Relaxed structures: SnSi3O8

The Si and Sn atoms of SnSi3O8 were arranged in different patterns on the sites that they share. All patterns used one cell of 24 atoms with 8 of these sites, and the atoms and the lattice relaxed.

SnSi3O8 (C2/m), Cm order, relaxed in r2SCAN (VASP):
{"group": "C2/m", "cell": {"a": 8.612, "b": 5.654, "c": 9.583, "beta": 114.83}, "sites": [["O", "4i", 0.1063, 0, 0.8946], ["O", "4i", 0.1157, 0.5, 0.9263], ["O", "4i", 0.1356, 0, 0.5889], ["O", "4i", 0.14, 0.5, 0.5925], ["O", "8j", 0.0734, 0.2261, 0.3508], ["O", "8j", 0.1773, 0.2178, 0.1479], ["Si", "4e", 0.25, 0.25, 0], ["Si", "4h", 0, 0.2467, 0.5], ["Si", "4i", 0.1201, 0, 0.2488], ["Sn", "4i", 0.126, 0.5, 0.2469]]}

SnSi3O8 (C2/m), Cm order, relaxed in PBEsol (Quantum ESPRESSO):
{"group": "C2/m", "cell": {"a": 8.63, "b": 5.663, "c": 9.613, "beta": 114.87}, "sites": [["O", "4i", 0.1067, 0, 0.8947], ["O", "4i", 0.1155, 0.5, 0.9267], ["O", "4i", 0.1355, 0, 0.5886], ["O", "4i", 0.1401, 0.5, 0.5924], ["O", "8j", 0.0733, 0.2263, 0.3506], ["O", "8j", 0.1775, 0.2175, 0.1481], ["Si", "4e", 0.25, 0.25, 0], ["Si", "4h", 0, 0.2474, 0.5], ["Si", "4i", 0.1201, 0, 0.249], ["Sn", "4i", 0.1263, 0.5, 0.2467]]}
